Crystal record: Dy3V13C2 (P6/mmm)

The starting structure is that of Pr3Ni13B2 (P6/mmm), with Pr replaced by Dy, Ni replaced by V, and B replaced by C.

Method
VASP relaxed the atoms and the lattice in PBE, with PBE PAW potentials (C, V_pv, Dy_3), a 520 eV cutoff, Gaussian smearing of 0.1 eV and 6×6×3 k-points along the computed cell's own vectors. The spins are collinear and spin–orbit coupling is left out, so no moment has an orbital part. An atom's moment is the part within a sphere round it, so the atoms' moments needn't add up to the cell's.

Computing times, on virtual CPUs of a shared Intel Xeon server
Method | k-points | Work | Runs | Total CPU time
PBE (VASP) | 6×6×3 | 1 cell of 18 atoms, relaxed | 5 | 4.1 h
A total includes any relaxation, mostly from another method's geometry, and further runs for band edges, spin states, other properties or references, whose cells and meshes can differ.

The 4f electrons of Dy are frozen in the core, as in Dy³⁺, so no computed moment includes theirs. By Hund's rules the free ion has 10 μB, from spin and orbit together, and a crystal's field can lower that. The PBE formation energy is against the pure elements, each relaxed by the same method, and has no fitted corrections. In a test on known compounds, such values lay typically 0.05 eV per atom from measured enthalpies, and over 0.18 in one case of ten.

Structure
The crystal is hexagonal, P6/mmm (No. 191), with a = 5.428 Å, c = 10.820 Å. These and the sites are of the conventional cell, and the computed one has 18 atoms.

Element | Site | Position | Spin moment in PBE, without the 4f electrons of Dy (μB)
C | 2c | 1/3, 2/3, 0 | 0.00
V | 3g | 0, 1/2, 1/2 | 0.00
V | 4h | 1/3, 2/3, 0.3193 | 0.00
V | 6i | 0, 1/2, 0.1353 | 0.00
Dy | 1a | 0, 0, 0 | 0.00
Dy | 2e | 0, 0, 0.3175 | 0.00

Results
Property | Method and value
Net spin moment of the 18-atom cell, without the 4f electrons of Dy | PBE gives 0.00 μB
Formation energy | PBE gives 0.071 eV/atom
Volume | PBE gives 15.34 Å³ per atom

In PBE the state given has no atom with a moment of 0.1 μB or more, and no gap or one of under 0.1 eV. Its spins started with sizes of 2.5 μB on V. The crystal was first relaxed from a start with parallel spins, and two other patterns of signs were then tried at that geometry. Both ended with much the same moments as the first. An order that wasn't tried may lie lower. The relaxation kept the symmetry of the atoms and their starting spins. Any distortions of under 0.02 Å were then averaged out.

As the formation energy is positive, the crystal is unstable against its elements in this method.